Relaxed structures: Sb2Se2Te

A uniaxial stress strained Sb2Se2Te along [0001]. Positive strain is tensile. The atoms and the rest of the lattice relaxed, so that the only stress is the imposed one.

Sb2Se2Te (R-3m), relaxed in rev-vdW-DF2 (Quantum ESPRESSO):
{"group": "R-3m", "cell": {"a": 4.158, "c": 28.987}, "sites": [["Sb", "6c", 0, 0, 0.4047], ["Se", "6c", 0, 0, 0.2097], ["Te", "3a", 0, 0, 0]]}

Sb2Se2Te (R-3m), -1% uniaxial strain along [0001], relaxed in rev-vdW-DF2 (Quantum ESPRESSO):
{"group": "R-3m", "cell": {"a": 4.168, "c": 28.695}, "sites": [["Sb", "6c", 0, 0, 0.405], ["Se", "6c", 0, 0, 0.209], ["Te", "3a", 0, 0, 0]]}

Sb2Se2Te (R-3m), -1% uniaxial strain along [0001], relaxed in LDA (VASP):
{"group": "R-3m", "cell": {"a": 4.104, "c": 27.778}, "sites": [["Sb", "6c", 0, 0, 0.4061], ["Se", "6c", 0, 0, 0.2066], ["Te", "3a", 0, 0, 0]]}

Sb2Se2Te (R-3m), -1% uniaxial strain along [0001], relaxed in r2SCAN+D3(BJ) (VASP):
{"group": "R-3m", "cell": {"a": 4.122, "c": 29.119}, "sites": [["Sb", "6c", 0, 0, 0.4036], ["Se", "6c", 0, 0, 0.2119], ["Te", "3a", 0, 0, 0]]}

Sb2Se2Te (R-3m), -2% uniaxial strain along [0001], relaxed in rev-vdW-DF2 (Quantum ESPRESSO):
{"group": "R-3m", "cell": {"a": 4.18, "c": 28.405}, "sites": [["Sb", "6c", 0, 0, 0.4054], ["Se", "6c", 0, 0, 0.2085], ["Te", "3a", 0, 0, 0]]}

Sb2Se2Te (R-3m), -2% uniaxial strain along [0001], relaxed in LDA (VASP):
{"group": "R-3m", "cell": {"a": 4.117, "c": 27.497}, "sites": [["Sb", "6c", 0, 0, 0.4064], ["Se", "6c", 0, 0, 0.2061], ["Te", "3a", 0, 0, 0]]}

Sb2Se2Te (R-3m), -2% uniaxial strain along [0001], relaxed in r2SCAN+D3(BJ) (VASP):
{"group": "R-3m", "cell": {"a": 4.131, "c": 28.825}, "sites": [["Sb", "6c", 0, 0, 0.404], ["Se", "6c", 0, 0, 0.2112], ["Te", "3a", 0, 0, 0]]}

Sb2Se2Te (R-3m), -3% uniaxial strain along [0001], relaxed in rev-vdW-DF2 (Quantum ESPRESSO):
{"group": "R-3m", "cell": {"a": 4.191, "c": 28.116}, "sites": [["Sb", "6c", 0, 0, 0.4057], ["Se", "6c", 0, 0, 0.2079], ["Te", "3a", 0, 0, 0]]}

Sb2Se2Te (R-3m), -3% uniaxial strain along [0001], relaxed in LDA (VASP):
{"group": "R-3m", "cell": {"a": 4.131, "c": 27.217}, "sites": [["Sb", "6c", 0, 0, 0.4066], ["Se", "6c", 0, 0, 0.2057], ["Te", "3a", 0, 0, 0]]}

Sb2Se2Te (R-3m), -3% uniaxial strain along [0001], relaxed in r2SCAN+D3(BJ) (VASP):
{"group": "R-3m", "cell": {"a": 4.141, "c": 28.531}, "sites": [["Sb", "6c", 0, 0, 0.4044], ["Se", "6c", 0, 0, 0.2105], ["Te", "3a", 0, 0, 0]]}

Sb2Se2Te (R-3m), -3% uniaxial strain along [0001], other dimensions held, relaxed in rev-vdW-DF2 (Quantum ESPRESSO):
{"group": "R-3m", "cell": {"a": 4.158, "c": 28.116}, "sites": [["Sb", "6c", 0, 0, 0.4058], ["Se", "6c", 0, 0, 0.2074], ["Te", "3a", 0, 0, 0]]}

Sb2Se2Te (R-3m), -3% uniaxial strain along [0001], other dimensions held, relaxed in LDA (VASP):
{"group": "R-3m", "cell": {"a": 4.093, "c": 27.217}, "sites": [["Sb", "6c", 0, 0, 0.4067], ["Se", "6c", 0, 0, 0.2052], ["Te", "3a", 0, 0, 0]]}

Sb2Se2Te (R-3m), -3% uniaxial strain along [0001], other dimensions held, relaxed in r2SCAN+D3(BJ) (VASP):
{"group": "R-3m", "cell": {"a": 4.113, "c": 28.531}, "sites": [["Sb", "6c", 0, 0, 0.4045], ["Se", "6c", 0, 0, 0.2101], ["Te", "3a", 0, 0, 0]]}
